Relaxed structures: Pd4AgO8

In Pd4AgO8, one O atom in 16 (site 2 of 3) was replaced by N, F or S. All runs used one cell of 26 atoms, in which the atoms and the lattice relaxed.

Pd4AgO8 (C2/m), relaxed in r2SCAN+D3(BJ):
{"group": "C2/m", "cell": {"a": 10.624, "b": 6.124, "c": 5.702, "beta": 109.19}, "sites": [["Ag", "2a", 0, 0, 0], ["O", "4i", 0.1119, 0, 0.69], ["O", "4i", 0.1143, 0.5, 0.682], ["O", "8j", 0.1306, 0.244, 0.3122], ["Pd", "4h", 0, 0.2517, 0.5], ["Pd", "4i", 0.2476, 0.5, 0.4901]]}

N substituting for O (site 2 of 3) in Pd4AgO8 (C2/m), 1 in 16, relaxed in r2SCAN:
26
Lattice="0.0468 -6.1035 -0.3218 -5.2581 3.0429 -0.663 0.8845 -3.6908 -12.4746" pbc="T T T"
Ag -3.089 -5.973 -13.205
N -3.488 -5.897 -11.209
O -3.522 -2.83 -11.02
O -0.874 -7.406 -10.85
O -0.886 -4.364 -10.699
Pd -2.792 -4.431 -10.024
Pd -2.821 -1.347 -9.835
Pd -0.159 -5.936 -9.668
Pd -0.16 -2.885 -9.526
O -2.058 -5.983 -8.972
O 0.58 -7.521 -8.652
O -2.079 -2.964 -8.747
O 0.542 -4.456 -8.481
Ag -2.199 -3.424 -6.727
O -2.356 -3.855 -4.687
O -2.361 -0.828 -4.515
O 0.273 -5.412 -4.344
O 0.268 -2.361 -4.256
Pd -4.29 -3.95 -3.981
Pd -4.274 -0.87 -3.847
Pd -1.618 -5.458 -3.648
Pd -1.609 -2.376 -3.475
O -3.546 -2.438 -2.774
O -3.579 0.589 -2.65
O -0.896 -3.966 -2.471
O -0.964 -0.912 -2.236

N substituting for O (site 2 of 3) in Pd4AgO8 (C2/m), 1 in 16, relaxed in PBEsol:
26
Lattice="0.0446 -6.1086 -0.2868 -5.256 3.0488 -0.6883 0.8442 -3.6302 -12.3245" pbc="T T T"
Ag -3.128 -5.928 -13.041
N -3.514 -5.873 -11.071
O -3.546 -2.804 -10.899
O -0.901 -7.386 -10.698
O -0.913 -4.339 -10.565
Pd -2.817 -4.398 -9.906
Pd -2.846 -1.312 -9.734
Pd -0.185 -5.907 -9.536
Pd -0.186 -2.853 -9.412
O -2.083 -5.946 -8.856
O -2.104 -2.925 -8.643
O 0.553 -7.486 -8.522
O 0.517 -4.42 -8.369
Ag -2.233 -3.375 -6.648
O -2.375 -3.825 -4.639
O -2.379 -0.807 -4.474
O 0.262 -5.391 -4.272
O 0.25 -2.332 -4.191
Pd -4.299 -3.918 -3.935
Pd -4.288 -0.838 -3.814
Pd -1.631 -5.433 -3.595
Pd -1.628 -2.35 -3.435
O -3.562 -2.406 -2.739
O -3.586 0.631 -2.642
O -0.915 -3.935 -2.434
O -0.968 -0.884 -2.219

F substituting for O (site 2 of 3) in Pd4AgO8 (C2/m), 1 in 16, relaxed in r2SCAN:
26
Lattice="0 -6.0575 0 -5.3554 3.0287 -0.9294 0.4669 -3.0287 -11.2109" pbc="T T T"
Ag -4.805 -6.057 -12.112
O -4.525 -4.624 -10.262
O -4.525 -1.434 -10.262
F -1.207 -6.057 -10.084
O -1.782 -3.029 -9.859
Pd -3.755 -3.029 -9.219
Pd -3.754 0 -9.107
Pd -1.082 -4.526 -8.697
Pd -1.082 -1.531 -8.697
O -2.998 -4.539 -8.085
O -2.998 -1.519 -8.085
O -0.33 -6.057 -7.598
O -0.937 -3.029 -7.424
Ag -2.681 -3.029 -6.053
O -4.398 -3.029 -4.612
O -4.528 0 -4.534
O -1.895 -4.509 -4.094
O -1.895 -1.548 -4.094
Pd -3.799 -4.552 -3.423
Pd -3.799 -1.506 -3.423
Pd -1.122 -6.057 -3.02
Pd -1.132 -3.029 -2.917
O -3.128 -3.029 -2.275
O -3.137 0 -2.293
O -0.35 -4.595 -1.832
O -0.35 -1.462 -1.832

F substituting for O (site 2 of 3) in Pd4AgO8 (C2/m), 1 in 16, relaxed in PBEsol:
26
Lattice="0 -6.0582 0 -5.379 3.0291 -0.6955 0.9329 -3.0291 -11.0625" pbc="T T T"
Ag -4.327 -6.058 -11.719
F -1.231 -6.058 -9.937
O -4.54 -4.632 -9.949
O -4.54 -1.426 -9.949
O -1.827 -3.029 -9.65
Pd -3.733 -3.029 -8.938
Pd -3.736 0 -8.81
Pd -1.053 -4.528 -8.559
Pd -1.053 -1.53 -8.559
O -2.932 -4.547 -7.846
O -2.932 -1.511 -7.846
O -0.251 -6.058 -7.508
O -0.851 -3.029 -7.285
Ag -2.455 -3.029 -5.847
O -4.04 -3.029 -4.346
O -4.198 0 -4.237
O -1.524 -4.518 -3.957
O -1.524 -1.54 -3.957
Pd -3.391 -4.548 -3.186
Pd -3.391 -1.51 -3.186
Pd -0.707 -6.058 -2.932
Pd -0.716 -3.029 -2.808
O -2.634 -3.029 -2.11
O -2.659 0 -2.111
O 0.109 -4.614 -1.75
O 0.109 -1.444 -1.75

F substituting for O (site 2 of 3) in Pd4AgO8 (C2/m), 1 in 16, relaxed in r2SCAN+D3(BJ):
26
Lattice="0 -6.0527 0 -5.3436 3.0263 -0.9136 0.4545 -3.0263 -10.9547" pbc="T T T"
Ag -4.836 -6.053 -11.844
O -4.474 -4.615 -10.042
O -4.474 -1.437 -10.042
F -1.169 -6.053 -9.88
O -1.737 -3.026 -9.652
Pd -3.706 -3.026 -9.004
Pd -3.706 0 -8.889
Pd -1.038 -4.526 -8.488
Pd -1.038 -1.527 -8.488
O -2.948 -4.538 -7.869
O -2.948 -1.514 -7.869
O -0.291 -6.053 -7.387
O -0.885 -3.026 -7.219
Ag -2.684 -3.026 -5.913
O -4.459 -3.026 -4.537
O -4.567 0 -4.472
O -1.941 -4.509 -4.041
O -1.941 -1.544 -4.041
Pd -3.84 -4.55 -3.359
Pd -3.84 -1.502 -3.359
Pd -1.172 -6.053 -2.965
Pd -1.177 -3.026 -2.862
O -3.162 -3.026 -2.214
O -3.166 0 -2.231
O -0.4 -4.586 -1.777
O -0.4 -1.467 -1.777

F substituting for O (site 2 of 3) in Pd4AgO8 (C2/m), 1 in 16, relaxed in HSE06:
26
Lattice="0 -5.994 0 -5.3378 2.997 -0.8427 0.7512 -2.997 -11.811" pbc="T T T"
Ag -4.357 -5.994 -12.61
O -4.595 -4.553 -10.672
O -4.595 -1.441 -10.672
F -1.309 -5.994 -10.547
O -1.889 -2.997 -10.307
Pd -3.81 -2.997 -9.643
Pd -3.805 0 -9.554
Pd -1.147 -4.471 -9.193
Pd -1.147 -1.523 -9.193
O -3.026 -4.477 -8.555
O -3.026 -1.517 -8.555
O -0.378 -5.994 -8.118
O -0.967 -2.997 -7.947
Ag -2.522 -2.997 -6.339
O -3.945 -2.997 -4.657
O -4.223 0 -4.532
O -1.561 -4.464 -4.11
O -1.561 -1.53 -4.11
Pd -3.444 -4.501 -3.453
Pd -3.444 -1.493 -3.453
Pd -0.779 -5.994 -3.071
Pd -0.789 -2.997 -3
O -2.718 -2.997 -2.347
O -2.91 0 -2.296
O 0.014 -4.532 -1.946
O 0.014 -1.462 -1.946

S substituting for O (site 2 of 3) in Pd4AgO8 (C2/m), 1 in 16, relaxed in r2SCAN:
26
Lattice="0 -6.1655 0 -5.251 3.0828 -1.0443 0.2132 -3.0828 -11.237" pbc="T T T"
Ag -5.026 -6.166 -12.272
O -4.628 -4.693 -10.383
O -4.628 -1.473 -10.383
S -1.876 -6.166 -10.345
O -1.93 -3.083 -9.87
Pd -3.916 -3.083 -9.291
Pd -3.926 0 -9.187
Pd -1.291 -4.613 -8.735
Pd -1.291 -1.553 -8.735
O -3.209 -4.599 -8.093
O -3.209 -1.566 -8.093
O -0.619 -6.166 -7.635
O -0.741 -3.083 -7.426
Ag -2.526 -3.083 -6.108
O -4.324 -3.083 -4.707
O -4.425 0 -4.645
O -1.836 -4.595 -4.162
O -1.836 -1.57 -4.162
Pd -3.745 -4.634 -3.526
Pd -3.745 -1.532 -3.526
Pd -1.119 -6.166 -3.064
Pd -1.129 -3.083 -2.968
O -3.117 -3.083 -2.371
O -3.099 0 -2.395
O -0.41 -4.672 -1.857
O -0.41 -1.494 -1.857

S substituting for O (site 2 of 3) in Pd4AgO8 (C2/m), 1 in 16, relaxed in PBEsol:
26
Lattice="0 -6.1671 0 -5.2555 3.0835 -0.9605 0.3688 -3.0835 -11.1167" pbc="T T T"
S -1.95 -6.167 -10.225
O -4.684 -4.706 -10.244
O -4.684 -1.461 -10.244
O -2.008 -3.084 -9.763
Pd -3.959 -3.084 -9.166
Pd -3.966 0 -9.044
Pd -1.335 -4.608 -8.66
Pd -1.335 -1.559 -8.66
O -3.234 -4.601 -7.979
O -3.234 -1.566 -7.979
O -0.634 -6.167 -7.592
O -0.777 -3.084 -7.355
Ag -2.46 -3.084 -6
O -4.147 -3.084 -4.572
O -4.27 0 -4.489
O -1.66 -4.604 -4.073
O -1.66 -1.563 -4.073
Pd -3.553 -4.633 -3.403
Pd -3.553 -1.534 -3.403
Pd -0.929 -6.167 -3
Pd -0.939 -3.084 -2.889
O -2.89 -3.084 -2.283
O -2.882 0 -2.299
O -0.203 -4.692 -1.792
O -0.203 -1.475 -1.792
Ag -5.191 -3.084 -0.95

S substituting for O (site 2 of 3) in Pd4AgO8 (C2/m), 1 in 16, relaxed in r2SCAN+D3(BJ):
26
Lattice="0 -6.1623 0 -5.2436 3.0812 -1.0073 0.2326 -3.0812 -10.9379" pbc="T T T"
Ag -5.006 -6.162 -11.938
S -1.823 -6.162 -10.086
O -4.565 -4.684 -10.106
O -4.565 -1.478 -10.106
O -1.873 -3.081 -9.61
Pd -3.851 -3.081 -9.018
Pd -3.86 0 -8.914
Pd -1.227 -4.614 -8.479
Pd -1.227 -1.549 -8.479
O -3.139 -4.599 -7.823
O -3.139 -1.563 -7.823
O -0.554 -6.162 -7.379
O -0.659 -3.081 -7.178
Ag -2.521 -3.081 -5.946
O -4.384 -3.081 -4.612
O -4.463 0 -4.564
O -1.878 -4.596 -4.099
O -1.878 -1.566 -4.099
Pd -3.78 -4.634 -3.445
Pd -3.78 -1.528 -3.445
Pd -1.16 -6.162 -3.001
Pd -1.164 -3.081 -2.906
O -3.141 -3.081 -2.296
O -3.12 0 -2.317
O -0.446 -4.662 -1.797
O -0.446 -1.5 -1.797
